Relaxed structures: TiPt2NiSi4

Superlattices of TiPt2NiSi4 and TiPd2NiSi4 were built with (001) interfaces. Each has n planes of Pt and then n of Pd, and n was varied. Indices refer to the conventional cell of the ordered crystal (Pm). Each stands free: its atoms and lattice relaxed, so the two kinds of layer share one in-plane lattice. The two pure crystals are given unstrained, in the same structure.

TiPdPtNiSi4 (Pm), 2 + 2 superlattice, relaxed in PBE (VASP):
{"group": "Pm", "cell": {"a": 5.71, "b": 3.216, "c": 12.737, "beta": 90.88}, "sites": [["Ni", "1a", 0.9908, 0, 0.5999], ["Ni", "1a", 0.9917, 0, 0.0962], ["Pd", "1a", 0.4966, 0, 0.6583], ["Pd", "1b", 0.0022, 0.5, 0.4046], ["Pt", "1a", 0.4939, 0, 0.1578], ["Pt", "1b", 0.0008, 0.5, 0.9048], ["Si", "1a", 0.3178, 0, 0.9765], ["Si", "1a", 0.3183, 0, 0.4783], ["Si", "1a", 0.842, 0, 0.2715], ["Si", "1a", 0.8421, 0, 0.7749], ["Si", "1b", 0.1678, 0.5, 0.2083], ["Si", "1b", 0.1681, 0.5, 0.7092], ["Si", "1b", 0.6767, 0.5, 0.0339], ["Si", "1b", 0.6788, 0.5, 0.5339], ["Ti", "1b", 0.506, 0.5, 0.8463], ["Ti", "1b", 0.5062, 0.5, 0.3458]]}

TiPd2NiSi4 (Pm), relaxed in PBE (VASP):
{"group": "Pm", "cell": {"a": 5.808, "b": 3.042, "c": 6.526, "beta": 91.04}, "sites": [["Ni", "1a", 0.0076, 0, 0.8048], ["Pd", "1a", 0.5056, 0, 0.6877], ["Pd", "1b", 0.9987, 0.5, 0.1886], ["Si", "1a", 0.1649, 0, 0.462], ["Si", "1a", 0.6828, 0, 0.0391], ["Si", "1b", 0.3166, 0.5, 0.9381], ["Si", "1b", 0.8294, 0.5, 0.5749], ["Ti", "1b", 0.4945, 0.5, 0.3048]]}
